Cs4RbKP2 (P-62m)

Cs4RbKP2 was built from Cs4RbKBi2 (P-6m2) by rearranging the K and Rb atoms into a pattern of space group P-62m, then replacing Bi by P.

Method
We optimised the atoms and lattice with plane-wave HSE06 in VASP, keeping the symmetry. For comparison we relaxed it with r2SCAN (VASP), the machine-learned potential PET-OMat-S and PBEsol (VASP).

Computing times, on virtual CPUs of a shared AMD EPYC server
Method | k-points | One run
HSE06 (VASP) | 2×2×1 | 16 min on 16 CPUs
PBEsol (VASP) | 4×4×3 | 3.6 min on 8 CPUs
r2SCAN (VASP) | 4×4×3 | 5.2 min on 16 CPUs
PET-OMat-S | n/a | under 1 s on 1 CPU
One run is the wall time to compute the 24-atom cell from scratch, at fixed geometry with those k-points, plus any analysis of its bands, orbitals and charges, which differs between methods. Semilocal runs correct the energies, forces and stresses of HSE06 (VASP) for a coarse k-mesh, and a single run's time leaves them out.

The formation energy's elemental references include orthorhombic P. The HSE06 k-mesh is coarse, which can put its gap about 0.1 eV off.

Structure
data_Cs4RbKP2
_symmetry_space_group_name_H-M 'P-62m'
_symmetry_Int_Tables_number 189
_cell_length_a 10.295
_cell_length_b 10.295
_cell_length_c 11.33
_cell_angle_alpha 90
_cell_angle_beta 90
_cell_angle_gamma 120
loop_
_atom_site_label
_atom_site_fract_x
_atom_site_fract_y
_atom_site_fract_z
K1 0.3333 0.6667 0.5
Rb1 0 0 0.5
Rb2 0.3333 0.6667 0
K2 0 0 0
Cs1 0 0.6646 0.3331
Cs2 0 0.3309 0.1669
P1 0 0.6735 0
P2 0 0.3397 0.5

Properties
Property | HSE06 | r2SCAN | PET-OMat-S | PBEsol
Band gap (eV) | 0.59 | 0.36 | n/a | 0.12
Formation energy (eV/atom) | −0.173 | −0.307 | −0.171 | −0.202
Volume per atom (Å³) | 43.33 | 43.04 | 44.82 | 40.87
Bulk modulus (GPa) | n/a | n/a | 11 | n/a
Harmonic-mean electron mass (m_e) | n/a | 0.212 | n/a | n/a
Harmonic-mean hole mass (m_e) | n/a | 1.70 | n/a | n/a

In HSE06 the gap is indirect; the valence edge is mainly P p; the conduction edge is mainly Cs s and P s.

Stability
At 0 K, PET-OMat-S finds no imaginary vibration at the zone centre.